Triclinic In5GaAs2P4 from first principles

This crystal was derived from GaP (P63mc) by replacing 33.3% of the P by As in an ordered pattern, then replacing 83.3% of the Ga by In in an ordered pattern.

Method
Structure relaxed by PBEsol in the program VASP. Also run on that structure: the hybrid HSE06+D3(BJ) (VASP). Relaxed separately: the machine-learned potential PET-OMAD-S.

Computing times, on virtual CPUs of a shared server
Method | k-points | One run
PBEsol (VASP) | 4×4×4 | not given
r2SCAN (GPAW) | 4×4×4 | 4.6 min on 6 CPUs
HSE06+D3(BJ) (VASP) | 2×2×2 | not given
PET-OMAD-S | n/a | under 1 s on 1 CPU
One run is the wall time to compute the 12-atom cell from scratch, at fixed geometry with those k-points, plus any analysis of its bands, orbitals and charges, which differs between methods.

The formation energy's elemental references include orthorhombic P.

Properties
Property | PBEsol | HSE06+D3(BJ) | PET-OMAD-S
Band gap (eV) | 0.38 | 1.29 | n/a
Formation energy (eV/atom) | −0.216 | n/a | −0.222
Volume per atom (Å³) | 25.29 | n/a | 25.33
Bulk modulus (GPa) | n/a | n/a | 62

In PBEsol the gap is direct in this ordered cell; the valence edge is mainly P p and As p; the conduction edge is mainly In s and P s. The tight-binding model GFN1-xTB has no result, as it failed a test of convergence.

Stability
At 0 K, PET-OMAD-S finds no imaginary vibration in a supercell of 24 atoms. Its PBEsol energy of mixing from Ga3AsP2 and In3AsP2 in the Cmc21 structure is +6 meV/atom.

Structure
The crystal is triclinic, P1 (No. 1), with a = 6.801 Å, b = 7.174 Å, c = 7.175 Å, α = 119.9°, β = 90.0°, γ = 90.0°. Its sites are P (0.148, 0.669, 0.669), (0.122, 0.997, 0.333), (0.620, 0.670, 0.982), (0.620, 0.980, 0.664); As (0.122, 0.333, 0.997), (0.621, 0.352, 0.354); Ga (0.497, 0.676, 0.676); In (0.497, 0.992, 0.333), (0.508, 0.333, 0.991), (0.996, 0.675, 0.994), (0.996, 0.986, 0.659), (0.008, 0.339, 0.347).